Relaxed structures: VW8

In VW8, every W atom was replaced by Mn, Ta or Re. Each began in the structure of VW8, and the atoms and the lattice relaxed within its symmetry.

VW8 (I4/mmm), relaxed in PBEsol (VASP):
{"group": "I4/mmm", "cell": {"a": 9.404, "c": 3.137}, "sites": [["V", "2a", 0, 0, 0], ["W", "8h", 0.1651, 0.1651, 0.5], ["W", "8i", 0, 0.332, 0]]}

VTa8 (I4/mmm), relaxed in PBEsol (VASP):
{"group": "I4/mmm", "cell": {"a": 9.757, "c": 3.252}, "sites": [["Ta", "8h", 0.1619, 0.1619, 0.5], ["Ta", "8i", 0, 0.3318, 0], ["V", "2a", 0, 0, 0]]}

VRe8 (I4/mmm), unstable to distortion according to a learned potential, relaxed in PBEsol (VASP):
{"group": "I4/mmm", "cell": {"a": 9.246, "c": 3.043}, "sites": [["Re", "8h", 0.1624, 0.1624, 0.5], ["Re", "8i", 0, 0.3329, 0], ["V", "2a", 0, 0, 0]]}

VRe8 (I4/mmm), held on the lattice of VW8, relaxed in PBEsol (VASP):
{"group": "I4/mmm", "cell": {"a": 9.404, "c": 3.137}, "sites": [["Re", "8h", 0.1626, 0.1626, 0.5], ["Re", "8i", 0, 0.3329, 0], ["V", "2a", 0, 0, 0]]}
